Relaxed structures from a DFT study of interstitial N in HfO2 (P21/c)

They can include metastable forms and reference structures, such as a clean host or a free molecule. Learned potentials proposed many of the starting structures, and made any amorphous part.

A periodic cell (Hf24NO48, atomic moments summing to 0.8 μB), relaxed in r2SCAN:
73
Lattice="5.9776 -5.1817 -5.2301 5.9776 5.1817 -5.2301 3.3847 0 10.4407" pbc="T T T"
O 8.509 0.96 -7.075
Hf 10.219 -0.186 -6.773
Hf 7.322 -2.769 -6.312
O 9.012 -1.627 -5.994
O 10.839 1.298 -5.369
O 6.212 -1.259 -5.098
O 11.359 -1.208 -5.122
O 6.154 3.846 -5.098
O 8.074 1.669 -4.484
O 8.04 -3.35 -4.39
Hf 9.781 -2.337 -4.148
Hf 9.812 2.752 -4.082
Hf 6.897 0.207 -3.699
Hf 12.019 0.215 -3.71
O 8.609 -0.851 -3.39
O 5.337 -3.858 -2.76
O 5.341 1.344 -2.741
O 10.441 1.326 -2.733
O 5.815 -1.326 -2.489
O 10.909 -1.331 -2.505
O 5.776 3.86 -2.499
O 2.624 1.133 -2.001
O 7.665 -4.303 -1.865
O 7.656 0.918 -1.825
O 12.757 0.9 -1.834
Hf 9.335 -0.22 -1.517
Hf 14.452 -0.218 -1.52
Hf 4.251 -0.081 -1.538
Hf 6.46 -2.826 -1.138
Hf 6.486 2.422 -1.099
O 8.149 -1.703 -0.803
O 2.868 -1.635 -0.74
O 8.15 3.524 -0.712
N 2.632 -0.34 -0.188
O 4.945 1.349 -0.134
O 9.999 1.264 -0.12
O 5.296 -1.251 0.11
O 10.465 -1.259 0.118
O 7.2 -3.49 0.757
O 7.228 1.699 0.791
O 12.33 1.685 0.779
Hf 8.901 -2.383 1.077
Hf 8.908 2.819 1.1
Hf 1.03 0.155 1.435
Hf 6.009 0.226 1.489
Hf 11.123 0.223 1.514
O 7.694 -0.916 1.81
O 12.792 -0.904 1.827
O 7.721 4.294 1.837
O 2.545 -1.113 2.011
O 9.56 -3.864 2.474
O 4.433 1.316 2.462
O 9.527 1.307 2.488
O 4.948 -1.339 2.738
O 10.023 -1.33 2.73
O 10.04 3.834 2.748
O 6.758 0.884 3.363
Hf 8.43 -0.251 3.688
Hf 3.377 -0.228 3.726
Hf 10.559 2.285 4.121
Hf 5.58 2.366 4.106
Hf 5.596 -2.815 4.152
O 7.253 3.494 4.428
O 7.278 -1.708 4.456
O 9.167 -3.944 5.071
O 9.078 1.214 5.098
O 4.013 1.268 5.101
O 4.511 -1.256 5.352
O 6.358 1.652 5.922
Hf 8.058 -2.378 6.34
Hf 7.997 2.814 6.322
Hf 5.158 0.238 6.731
O 6.838 -0.913 7.096

A periodic cell (Hf24NO48, charge +2, atomic moments summing to 0.8 μB), relaxed in r2SCAN:
73
Lattice="5.9776 -5.1817 -5.2301 5.9776 5.1817 -5.2301 3.3847 0 10.4407" pbc="T T T"
O 8.452 0.885 -7.039
Hf 10.144 -0.153 -6.777
Hf 7.322 -2.805 -6.347
Hf 7.286 2.386 -6.309
O 9.04 -1.701 -6.026
O 10.849 1.241 -5.35
O 6.235 -1.265 -5.142
O 11.348 -1.255 -5.123
O 6.23 3.923 -5.127
O 8.048 -3.439 -4.437
O 8.007 1.703 -4.364
Hf 9.729 2.761 -4.151
Hf 9.738 -2.379 -4.14
Hf 6.824 0.141 -3.785
Hf 12.019 0.225 -3.726
O 8.59 -0.823 -3.378
O 5.302 -3.817 -2.741
O 10.427 1.296 -2.737
O 5.428 1.376 -2.728
O 10.948 -1.378 -2.527
O 5.838 -1.294 -2.491
O 5.755 3.924 -2.539
O 12.765 0.871 -1.855
O 7.602 -4.333 -1.836
O 2.556 0.905 -1.825
Hf 14.467 -0.223 -1.556
Hf 9.49 -0.306 -1.521
Hf 4.227 -0.227 -1.511
O 7.621 0.889 -1.485
Hf 6.456 -2.817 -1.112
Hf 6.31 2.606 -1.147
O 8.249 -1.82 -0.884
O 3.029 -1.728 -0.804
O 8.134 3.458 -0.814
N 7.495 0.457 -0.2
O 4.931 1.288 -0.113
O 10.036 1.252 -0.144
O 5.317 -1.317 0.097
O 10.515 -1.274 0.091
O 7.358 1.557 0.646
O 7.212 -3.497 0.762
O 12.316 1.718 0.782
Hf 8.921 -2.409 1.055
Hf 9.046 2.874 1.072
Hf 5.936 0.065 1.539
Hf 0.905 0.236 1.495
Hf 11.126 0.213 1.5
O 7.681 -0.983 1.838
O 2.612 -0.871 1.788
O 12.826 -0.874 1.783
O 7.726 4.229 1.784
O 9.584 -3.861 2.465
O 4.426 1.299 2.474
O 9.55 1.358 2.452
O 4.915 -1.361 2.709
O 10.047 -1.329 2.693
O 10.083 3.86 2.702
O 6.785 0.893 3.303
Hf 8.47 -0.229 3.648
Hf 3.338 -0.201 3.676
Hf 5.621 -2.824 4.116
Hf 5.617 2.326 4.107
O 7.29 -1.694 4.427
O 7.306 3.464 4.399
O 9.137 -3.923 5.07
O 4.045 1.238 5.093
O 9.113 1.234 5.073
O 4.528 -1.248 5.314
O 6.375 1.686 5.978
Hf 8.033 -2.381 6.291
Hf 8.037 2.823 6.267
Hf 5.195 0.231 6.737
O 6.902 -0.867 7.046

A periodic cell (Hf24NO48, charge -1), relaxed in r2SCAN:
73
Lattice="5.9776 -5.1817 -5.2301 5.9776 5.1817 -5.2301 3.3847 0 10.4407" pbc="T T T"
O 8.503 0.879 -7.054
Hf 10.224 -0.209 -6.786
Hf 7.332 -2.822 -6.351
Hf 7.334 2.374 -6.333
O 9.056 -1.738 -6.086
O 10.873 1.252 -5.368
O 6.241 -1.264 -5.137
O 11.359 -1.265 -5.14
O 6.216 3.91 -5.122
O 8.062 -3.459 -4.445
O 8.084 1.717 -4.433
Hf 9.793 -2.379 -4.163
Hf 9.789 2.809 -4.156
Hf 6.894 0.218 -3.737
Hf 12.004 0.203 -3.729
O 8.608 -0.874 -3.467
O 10.443 1.334 -2.767
O 5.34 -3.829 -2.745
O 5.315 1.322 -2.749
O 5.829 -1.327 -2.524
O 10.917 -1.338 -2.546
O 5.819 3.844 -2.511
O 7.64 0.877 -1.857
O 7.634 -4.317 -1.841
O 2.514 0.813 -1.781
O 12.748 0.884 -1.845
Hf 9.36 -0.215 -1.57
Hf 4.246 -0.251 -1.537
Hf 14.451 -0.22 -1.545
Hf 6.473 -2.811 -1.11
Hf 6.455 2.368 -1.133
O 8.171 -1.724 -0.85
O 3.061 -1.723 -0.774
O 8.167 3.471 -0.84
O 10.003 1.299 -0.179
O 4.889 1.253 -0.139
O 10.419 -1.168 0.047
O 5.384 -1.269 0.083
O 7.226 1.696 0.715
O 12.317 1.728 0.74
O 7.213 -3.474 0.772
Hf 8.947 -2.382 1.05
Hf 8.918 2.802 1.042
Hf 0.901 0.206 1.503
Hf 6.04 0.229 1.476
Hf 11.161 0.231 1.47
O 12.949 -0.722 1.749
O 2.626 -0.873 1.788
O 7.739 -0.907 1.771
O 7.732 4.287 1.795
O 9.594 1.33 2.428
O 9.526 -3.863 2.501
O 4.457 1.321 2.475
O 4.947 -1.327 2.703
O 10.062 -1.328 2.693
O 10.036 3.833 2.714
O 6.843 0.943 3.231
Hf 8.492 -0.204 3.642
Hf 3.369 -0.216 3.674
Hf 5.598 -2.794 4.105
Hf 5.606 2.316 4.179
O 7.298 -1.669 4.41
O 7.255 3.496 4.434
O 9.206 1.252 5.042
O 9.139 -3.933 5.083
O 3.979 1.253 5.082
O 4.495 -1.252 5.321
N 6.631 1.229 5.71
Hf 8.059 -2.371 6.286
Hf 7.992 2.782 6.273
O 5.849 2.284 6.446
Hf 5.157 0.192 6.765
O 6.825 -1.026 7.125

A periodic cell (Hf24NO48, charge +3), relaxed in HSE06:
73
Lattice="5.9776 -5.1817 -5.2301 5.9776 5.1817 -5.2301 3.3847 0 10.4407" pbc="T T T"
O 8.485 0.912 -7.036
Hf 10.211 -0.206 -6.741
Hf 7.318 -2.803 -6.309
O 9.112 -1.859 -6.123
O 10.937 1.301 -5.332
O 11.369 -1.27 -5.121
O 6.213 -1.248 -5.067
O 6.259 3.902 -5.129
N 8.889 0.179 -4.682
O 8.252 1.241 -4.476
O 8.057 -3.392 -4.354
Hf 9.892 -2.567 -4.228
O 8.597 -0.694 -3.851
Hf 12.029 0.218 -3.712
Hf 6.473 0.184 -3.551
O 5.346 -3.867 -2.709
O 10.392 1.329 -2.735
O 5.159 1.368 -2.663
O 10.716 -1.333 -2.551
O 5.751 -1.35 -2.452
O 5.814 3.847 -2.514
O 7.61 0.861 -1.951
O 7.666 -4.341 -1.821
O 12.713 0.861 -1.822
O 2.428 0.78 -1.737
Hf 4.113 -0.265 -1.456
Hf 14.452 -0.184 -1.542
Hf 9.39 -0.136 -1.411
Hf 6.517 -2.843 -1.094
Hf 6.476 2.409 -1.094
O 8.19 -1.675 -0.885
O 8.193 3.446 -0.818
O 3.022 -1.799 -0.695
O 4.913 1.218 -0.106
O 9.997 1.271 -0.087
O 5.406 -1.242 0.128
O 10.492 -1.235 0.112
O 7.232 -3.454 0.793
O 7.223 1.706 0.752
O 12.286 1.731 0.803
Hf 8.949 -2.387 1.08
Hf 3.991 -2.293 1.126
Hf 8.91 2.827 1.072
Hf 0.921 0.191 1.537
Hf 6.115 0.21 1.545
Hf 11.126 0.218 1.551
O 2.631 -0.963 1.813
O 7.796 -0.874 1.819
O 12.864 -0.808 1.805
O 7.717 4.296 1.816
O 9.568 -3.84 2.479
O 4.509 1.285 2.491
O 9.546 1.352 2.511
O 5.001 -1.335 2.725
O 10.04 3.858 2.687
O 10.076 -1.324 2.75
O 6.81 0.898 3.424
Hf 3.396 -0.224 3.702
Hf 8.496 -0.221 3.712
Hf 10.632 2.44 4.024
Hf 5.583 2.385 4.126
Hf 5.618 -2.79 4.157
O 7.327 -1.735 4.424
O 7.291 3.494 4.419
O 9.144 -3.937 5.123
O 4.03 1.272 5.09
O 9.21 1.3 5.181
O 4.511 -1.245 5.33
O 6.317 1.745 6.026
Hf 8.025 -2.446 6.309
Hf 7.996 2.878 6.297
Hf 5.167 0.226 6.73
O 6.897 -0.865 7.054

A periodic cell (Hf24NO48, charge +2, net moment 1 μB), relaxed in HSE06:
73
Lattice="5.9776 -5.1817 -5.2301 5.9776 5.1817 -5.2301 3.3847 0 10.4407" pbc="T T T"
O 8.5 0.959 -7.041
Hf 10.209 -0.191 -6.767
Hf 7.242 -2.669 -6.25
O 9.049 -1.771 -6.093
O 10.84 1.29 -5.348
O 6.227 -1.239 -5.125
O 11.344 -1.236 -5.13
O 6.141 3.863 -5.101
O 8.09 1.768 -4.505
O 7.981 -3.301 -4.332
Hf 9.777 -2.373 -4.147
Hf 9.832 2.767 -4.074
Hf 6.972 0.249 -3.745
Hf 12.004 0.198 -3.702
O 8.676 -0.788 -3.47
O 5.322 -3.855 -2.727
O 5.345 1.334 -2.746
O 10.438 1.337 -2.716
O 5.919 -1.359 -2.539
O 10.912 -1.344 -2.494
O 5.783 3.856 -2.505
O 7.634 -4.361 -1.828
O 7.619 0.876 -1.831
O 12.753 0.874 -1.822
Hf 4.552 -0.191 -1.618
Hf 9.342 -0.22 -1.519
Hf 14.436 -0.225 -1.524
O 2.514 0.681 -1.517
Hf 6.507 -2.87 -1.099
Hf 6.476 2.431 -1.086
O 8.188 -1.741 -0.816
O 2.849 -1.364 -0.785
O 8.191 3.459 -0.792
N 2.224 -0.184 -0.522
O 4.912 1.259 -0.139
O 9.995 1.25 -0.112
O 5.316 -1.28 0.053
O 10.474 -1.265 0.125
O 7.208 -3.486 0.792
O 7.188 1.733 0.806
O 12.3 1.73 0.799
Hf 8.922 -2.386 1.091
Hf 8.896 2.798 1.079
Hf 0.949 0.198 1.483
Hf 6.013 0.224 1.515
Hf 11.116 0.227 1.52
O 2.628 -0.941 1.846
O 7.708 -0.889 1.795
O 12.823 -0.844 1.806
O 7.748 4.317 1.815
O 9.692 -3.844 2.521
O 4.431 1.325 2.476
O 9.519 1.329 2.502
O 4.96 -1.348 2.712
O 10.018 -1.297 2.728
O 10.053 3.84 2.718
O 6.719 0.865 3.415
Hf 3.383 -0.223 3.685
Hf 8.414 -0.218 3.68
Hf 5.597 -2.822 4.146
Hf 10.553 2.313 4.106
Hf 5.556 2.38 4.148
O 7.302 -1.728 4.44
O 7.265 3.449 4.43
O 9.126 -3.925 5.096
O 4.013 1.233 5.116
O 9.106 1.234 5.101
O 4.519 -1.264 5.328
O 6.298 1.692 6.116
Hf 8.046 -2.406 6.307
Hf 7.995 2.83 6.325
Hf 5.13 0.142 6.694
O 6.912 -0.869 7.109

A periodic cell (Hf24NO48, charge +1), relaxed in HSE06:
73
Lattice="5.9776 -5.1817 -5.2301 5.9776 5.1817 -5.2301 3.3847 0 10.4407" pbc="T T T"
O 8.496 0.94 -7.048
Hf 10.216 -0.189 -6.783
Hf 7.259 -2.714 -6.272
O 9.054 -1.765 -6.096
O 10.837 1.301 -5.37
O 6.23 -1.25 -5.122
O 11.343 -1.21 -5.134
O 6.164 3.877 -5.118
O 8.07 1.726 -4.492
O 7.987 -3.291 -4.35
Hf 9.781 -2.359 -4.154
Hf 9.81 2.762 -4.1
Hf 6.923 0.231 -3.714
Hf 12.005 0.212 -3.709
O 8.649 -0.804 -3.451
O 5.333 -3.86 -2.747
O 5.327 1.344 -2.727
O 10.435 1.335 -2.731
O 5.863 -1.345 -2.507
O 10.91 -1.344 -2.498
O 5.79 3.858 -2.516
O 7.65 -4.333 -1.85
O 7.633 0.898 -1.829
O 12.745 0.874 -1.82
O 2.428 0.664 -1.615
Hf 9.34 -0.216 -1.527
Hf 14.443 -0.22 -1.529
Hf 4.416 -0.146 -1.539
Hf 6.486 -2.85 -1.123
Hf 6.482 2.434 -1.094
O 8.174 -1.725 -0.817
O 2.843 -1.525 -0.829
O 8.18 3.489 -0.758
N 2.598 -0.181 -0.379
O 4.955 1.326 -0.131
O 9.997 1.257 -0.117
O 5.309 -1.252 0.088
O 10.469 -1.259 0.117
O 7.198 -3.477 0.778
O 7.208 1.723 0.81
O 12.302 1.731 0.8
Hf 8.914 -2.383 1.083
Hf 8.899 2.805 1.087
Hf 0.996 0.187 1.446
Hf 6.011 0.228 1.514
Hf 11.119 0.227 1.518
O 7.707 -0.89 1.802
O 12.827 -0.846 1.796
O 7.73 4.315 1.818
O 2.597 -1.01 1.904
O 9.63 -3.842 2.497
O 4.428 1.323 2.469
O 9.521 1.316 2.501
O 4.953 -1.346 2.72
O 10.025 -1.31 2.724
O 10.023 3.827 2.71
O 6.721 0.86 3.425
Hf 3.382 -0.224 3.696
Hf 8.424 -0.23 3.686
Hf 5.596 -2.815 4.144
Hf 10.557 2.312 4.113
Hf 5.563 2.378 4.151
O 7.308 -1.738 4.433
O 7.272 3.449 4.428
O 9.137 -3.931 5.085
O 4.013 1.242 5.111
O 9.084 1.23 5.114
O 4.523 -1.262 5.337
O 6.286 1.718 6.116
Hf 8.051 -2.39 6.323
Hf 8.009 2.827 6.326
Hf 5.138 0.148 6.723
O 6.906 -0.854 7.068

A periodic cell (Hf24NO48, net moment 1 μB), relaxed in HSE06:
73
Lattice="5.9776 -5.1817 -5.2301 5.9776 5.1817 -5.2301 3.3847 0 10.4407" pbc="T T T"
O 8.507 0.879 -7.037
Hf 10.214 -0.227 -6.753
Hf 7.355 -2.842 -6.34
Hf 7.31 2.354 -6.282
O 9.066 -1.764 -6.048
O 10.863 1.238 -5.344
O 6.315 -1.32 -5.142
O 11.343 -1.285 -5.105
O 6.222 3.891 -5.086
O 8.085 -3.52 -4.443
O 8.051 1.674 -4.402
Hf 9.771 -2.395 -4.126
Hf 9.77 2.77 -4.116
Hf 6.846 0.176 -3.692
Hf 12.002 0.183 -3.709
O 8.574 -0.913 -3.409
O 5.354 -3.877 -2.73
O 5.294 1.318 -2.692
O 10.42 1.297 -2.723
O 5.75 -1.35 -2.486
O 10.899 -1.356 -2.502
O 5.806 3.822 -2.479
O 7.64 -4.338 -1.796
O 2.561 0.808 -1.844
O 7.602 0.835 -1.795
O 12.72 0.796 -1.83
Hf 14.452 -0.251 -1.54
Hf 9.329 -0.235 -1.526
Hf 4.269 -0.238 -1.419
Hf 6.46 -2.838 -1.082
Hf 6.458 2.36 -1.069
O 8.162 -1.748 -0.804
O 8.181 3.426 -0.794
O 3.032 -1.706 -0.711
O 4.892 1.219 -0.08
O 9.985 1.243 -0.11
O 5.377 -1.281 0.145
O 10.458 -1.252 0.094
O 12.348 1.635 0.727
O 7.186 -3.468 0.816
O 7.183 1.714 0.839
Hf 8.916 -2.386 1.092
Hf 8.92 2.777 1.1
Hf 0.928 0.165 1.543
Hf 11.135 0.2 1.518
Hf 6.032 0.191 1.566
O 7.762 -0.861 1.802
O 12.881 -0.845 1.798
O 7.744 4.298 1.786
O 2.626 -0.917 1.853
O 9.569 -3.856 2.502
O 4.452 1.311 2.514
O 9.567 1.305 2.512
O 4.943 -1.368 2.738
O 10.074 -1.355 2.71
O 10.011 3.822 2.74
O 6.745 0.811 3.483
Hf 8.487 -0.262 3.715
Hf 3.379 -0.247 3.719
Hf 5.594 -2.862 4.12
Hf 5.58 2.374 4.151
O 7.382 -1.884 4.295
O 7.324 3.411 4.401
O 9.169 -3.973 5.097
O 4.001 1.226 5.121
O 9.127 1.224 5.123
O 4.526 -1.287 5.347
O 6.196 1.899 6.094
Hf 8.121 -2.478 6.222
Hf 8.02 2.789 6.326
N 7.184 -0.473 6.361
Hf 5.14 0.219 6.727
O 6.61 -1.35 7.278

A periodic cell (Hf24NO48, charge -1), relaxed in HSE06:
73
Lattice="5.9776 -5.1817 -5.2301 5.9776 5.1817 -5.2301 3.3847 0 10.4407" pbc="T T T"
O 8.519 1.028 -7.147
Hf 10.182 -0.193 -6.783
O 9.49 -2.282 -6.461
Hf 7.348 -2.78 -6.292
Hf 7.282 2.371 -6.305
N 8.712 -1.233 -5.731
O 10.846 1.253 -5.337
O 6.134 -1.253 -5.065
O 11.36 -1.251 -5.104
O 6.2 3.932 -5.104
O 8.084 -3.496 -4.454
O 8.043 1.668 -4.431
Hf 9.734 -2.317 -4.197
Hf 9.742 2.792 -4.125
Hf 6.85 0.2 -3.663
Hf 11.971 0.215 -3.693
O 8.496 -0.948 -3.248
O 5.305 -3.833 -2.73
O 5.281 1.326 -2.712
O 10.394 1.326 -2.72
O 5.744 -1.331 -2.452
O 10.881 -1.321 -2.496
O 5.812 3.863 -2.522
O 7.608 -4.287 -1.816
O 2.388 0.722 -1.769
O 7.601 0.906 -1.792
O 12.714 0.874 -1.808
Hf 4.178 -0.227 -1.49
Hf 9.299 -0.228 -1.496
Hf 14.439 -0.204 -1.522
Hf 6.423 -2.8 -1.062
Hf 6.392 2.383 -1.069
O 3.023 -1.727 -0.759
O 8.127 3.474 -0.791
O 8.114 -1.695 -0.732
O 4.92 1.17 -0.064
O 9.958 1.269 -0.1
O 10.449 -1.253 0.117
O 5.334 -1.297 0.156
O 7.173 -3.471 0.819
O 7.169 1.724 0.828
O 12.279 1.721 0.752
Hf 8.885 -2.369 1.114
Hf 8.867 2.81 1.091
Hf 0.889 0.219 1.525
Hf 11.094 0.248 1.519
Hf 5.98 0.214 1.551
O 2.591 -0.885 1.827
O 7.7 -0.877 1.839
O 12.828 -0.814 1.763
O 7.707 4.317 1.823
O 9.523 -3.843 2.494
O 4.424 1.34 2.527
O 9.513 1.327 2.507
O 4.895 -1.334 2.744
O 10.023 -1.321 2.727
O 9.999 3.829 2.724
O 6.732 0.875 3.446
Hf 3.335 -0.202 3.709
Hf 8.446 -0.217 3.718
Hf 5.55 -2.807 4.136
Hf 5.548 2.381 4.143
O 7.256 -1.716 4.416
O 7.279 3.459 4.427
O 9.126 -3.909 5.105
O 3.983 1.265 5.122
O 9.101 1.264 5.12
O 4.465 -1.253 5.346
O 6.284 1.737 6.064
Hf 8.005 -2.376 6.314
Hf 8.008 2.819 6.331
Hf 5.115 0.207 6.765
O 6.837 -0.879 7.036

A periodic cell (Hf24NO48, charge -2, net moment 1 μB), relaxed in HSE06:
73
Lattice="5.9776 -5.1817 -5.2301 5.9776 5.1817 -5.2301 3.3847 0 10.4407" pbc="T T T"
O 8.512 1.004 -7.14
Hf 10.136 -0.179 -6.665
Hf 7.315 -2.856 -6.348
O 9.163 -1.999 -6.283
Hf 7.313 2.41 -6.302
O 10.963 1.354 -5.384
O 6.238 -1.309 -5.111
O 11.468 -1.288 -5.148
O 6.212 3.946 -5.118
N 8.992 -0.314 -4.874
O 8.059 -3.507 -4.51
O 7.981 1.91 -4.359
Hf 9.686 -2.256 -4.203
Hf 9.779 2.838 -4.152
Hf 4.689 2.801 -4.093
Hf 7.183 0.075 -3.777
Hf 11.969 0.223 -3.758
O 8.297 -1.469 -2.873
O 10.422 1.348 -2.763
O 5.346 -3.826 -2.745
O 5.308 1.345 -2.713
O 5.734 -1.316 -2.489
O 10.894 -1.274 -2.509
O 5.831 3.858 -2.516
O 7.708 0.881 -1.899
O 12.743 0.892 -1.854
O 7.663 -4.262 -1.821
O 2.462 0.78 -1.827
Hf 9.338 -0.279 -1.475
Hf 4.254 -0.18 -1.536
Hf 14.432 -0.227 -1.541
Hf 6.53 -2.733 -1.117
Hf 6.446 2.365 -1.141
O 3.068 -1.697 -0.802
O 8.197 3.459 -0.839
O 8.074 -1.529 -0.501
O 4.909 1.262 -0.108
O 10.022 1.255 -0.13
O 10.487 -1.269 0.125
O 5.369 -1.216 0.129
O 7.25 1.66 0.739
O 12.328 1.713 0.741
O 7.248 -3.496 0.801
Hf 8.904 2.806 1.061
Hf 8.897 -2.346 1.161
Hf 0.889 0.227 1.533
Hf 11.161 0.244 1.508
Hf 6.013 0.253 1.528
O 2.659 -0.803 1.804
O 12.859 -0.849 1.792
O 7.712 4.281 1.805
O 7.692 -0.9 1.928
O 9.561 -3.862 2.503
O 9.55 1.329 2.463
O 4.486 1.373 2.507
O 4.939 -1.314 2.733
O 10.062 -1.32 2.741
O 10.024 3.844 2.714
O 6.789 0.922 3.417
Hf 3.373 -0.188 3.69
Hf 8.49 -0.2 3.726
Hf 5.594 -2.804 4.112
Hf 5.583 2.384 4.135
O 7.29 -1.689 4.44
O 7.289 3.476 4.434
O 9.102 -3.938 5.088
O 4.018 1.276 5.111
O 9.163 1.255 5.084
O 4.502 -1.257 5.335
O 6.333 1.719 6.029
Hf 8.055 -2.363 6.319
Hf 5.159 0.205 6.732
O 6.846 -0.887 7.011

A periodic cell (Hf24NO48, charge -3), relaxed in HSE06:
73
Lattice="5.9776 -5.1817 -5.2301 5.9776 5.1817 -5.2301 3.3847 0 10.4407" pbc="T T T"
O 8.418 0.621 -7.015
Hf 10.283 -0.215 -6.847
Hf 7.702 2.473 -6.43
Hf 7.334 -2.856 -6.347
O 9.103 -1.84 -6.094
O 10.867 1.195 -5.336
O 11.393 -1.311 -5.152
O 6.288 -1.321 -5.145
O 6.2 3.874 -5.147
O 8.123 -3.544 -4.476
O 8.165 1.675 -4.541
Hf 9.801 -2.433 -4.219
Hf 9.802 2.833 -4.1
Hf 4.62 -2.458 -4.014
Hf 6.891 0.185 -3.787
Hf 12.023 0.165 -3.745
O 8.646 -0.907 -3.489
N 5.439 -3.98 -2.768
O 5.362 1.29 -2.762
O 10.483 1.296 -2.744
O 10.934 -1.376 -2.548
O 5.912 -1.315 -2.537
O 5.83 3.732 -2.529
O 3.517 -2.316 -2.138
O 12.775 0.797 -1.852
O 2.534 0.86 -1.935
O 7.701 0.885 -1.902
O 7.758 -4.302 -1.822
Hf 4.153 -0.375 -1.635
Hf 9.354 -0.264 -1.582
Hf 6.415 -2.889 -1.186
Hf 6.46 2.298 -1.123
O 8.174 -1.742 -0.85
O 8.159 3.429 -0.72
O 2.796 -1.16 -0.277
O 4.939 1.166 -0.158
O 10 1.204 -0.171
O 5.371 -1.36 0.086
O 10.483 -1.301 0.057
O 12.287 1.642 0.749
O 7.222 -3.535 0.752
O 7.231 1.637 0.786
Hf 8.906 -2.42 1.03
Hf 8.952 2.741 1.083
Hf 0.962 0.141 1.495
Hf 11.142 0.127 1.5
Hf 6.04 0.154 1.48
O 12.882 -0.924 1.723
O 7.753 -0.926 1.777
O 7.766 4.244 1.791
O 2.554 -1.102 2.088
O 9.565 -3.889 2.426
O 4.49 1.278 2.444
O 9.595 1.278 2.437
O 4.986 -1.367 2.716
O 10.047 -1.405 2.674
O 10.123 3.84 2.667
O 6.78 0.801 3.401
Hf 3.378 -0.293 3.737
Hf 8.527 -0.262 3.713
Hf 8.545 4.908 3.67
Hf 5.65 -2.874 4.109
Hf 5.621 2.343 4.075
O 7.328 3.407 4.331
O 7.364 -1.827 4.354
O 9.186 -3.979 5.028
O 4.056 1.225 5.074
O 9.154 1.198 5.084
O 4.541 -1.318 5.315
O 6.296 1.808 5.969
Hf 8.107 2.74 6.248
Hf 5.213 0.223 6.648
O 7.049 -0.595 6.688

A periodic cell (Hf24NO48, charge +3), relaxed in DD-RSH-CAM:
73
Lattice="5.9776 -5.1817 -5.2301 5.9776 5.1817 -5.2301 3.3847 0 10.4407" pbc="T T T"
O 8.492 0.918 -7.041
Hf 10.213 -0.207 -6.741
Hf 7.322 -2.805 -6.311
O 9.101 -1.841 -6.102
O 10.943 1.302 -5.334
O 6.196 -1.252 -5.062
O 11.364 -1.273 -5.12
O 6.247 3.901 -5.129
N 8.888 0.185 -4.667
O 8.261 1.231 -4.474
O 8.069 -3.414 -4.376
Hf 9.895 -2.567 -4.233
O 8.601 -0.68 -3.847
Hf 12.033 0.218 -3.714
Hf 6.478 0.179 -3.554
O 5.353 -3.869 -2.713
O 10.404 1.327 -2.739
O 5.169 1.361 -2.668
O 5.744 -1.345 -2.451
O 10.71 -1.331 -2.545
O 5.805 3.847 -2.512
O 7.612 0.867 -1.958
O 7.672 -4.326 -1.838
O 2.44 0.796 -1.757
O 12.726 0.882 -1.843
Hf 4.111 -0.263 -1.457
Hf 14.447 -0.181 -1.544
Hf 9.387 -0.134 -1.408
Hf 6.518 -2.842 -1.095
Hf 6.48 2.408 -1.094
O 8.183 -1.665 -0.873
O 8.182 3.462 -0.802
O 3.013 -1.786 -0.679
O 4.919 1.226 -0.11
O 10.005 1.274 -0.094
O 5.395 -1.24 0.132
O 10.478 -1.236 0.118
O 7.234 1.688 0.735
O 7.241 -3.469 0.773
O 12.296 1.709 0.785
Hf 8.944 -2.39 1.079
Hf 3.99 -2.29 1.13
Hf 8.905 2.825 1.072
Hf 0.924 0.189 1.535
Hf 6.117 0.209 1.546
Hf 11.129 0.214 1.554
O 2.627 -0.967 1.829
O 7.785 -0.892 1.837
O 12.853 -0.828 1.825
O 7.708 4.282 1.83
O 9.579 -3.843 2.471
O 4.521 1.286 2.487
O 9.56 1.351 2.508
O 4.988 -1.334 2.728
O 10.029 3.859 2.691
O 10.064 -1.322 2.757
O 6.821 0.913 3.405
Hf 3.391 -0.22 3.703
Hf 8.49 -0.222 3.712
Hf 10.636 2.444 4.019
Hf 5.587 2.387 4.125
Hf 5.621 -2.789 4.157
O 7.312 -1.717 4.443
O 7.281 3.511 4.436
O 9.152 -3.933 5.117
O 4.042 1.274 5.085
O 9.226 1.301 5.181
O 4.499 -1.248 5.334
O 6.33 1.726 6.007
Hf 8.019 -2.45 6.308
Hf 7.994 2.875 6.295
Hf 5.17 0.223 6.728
O 6.88 -0.888 7.075
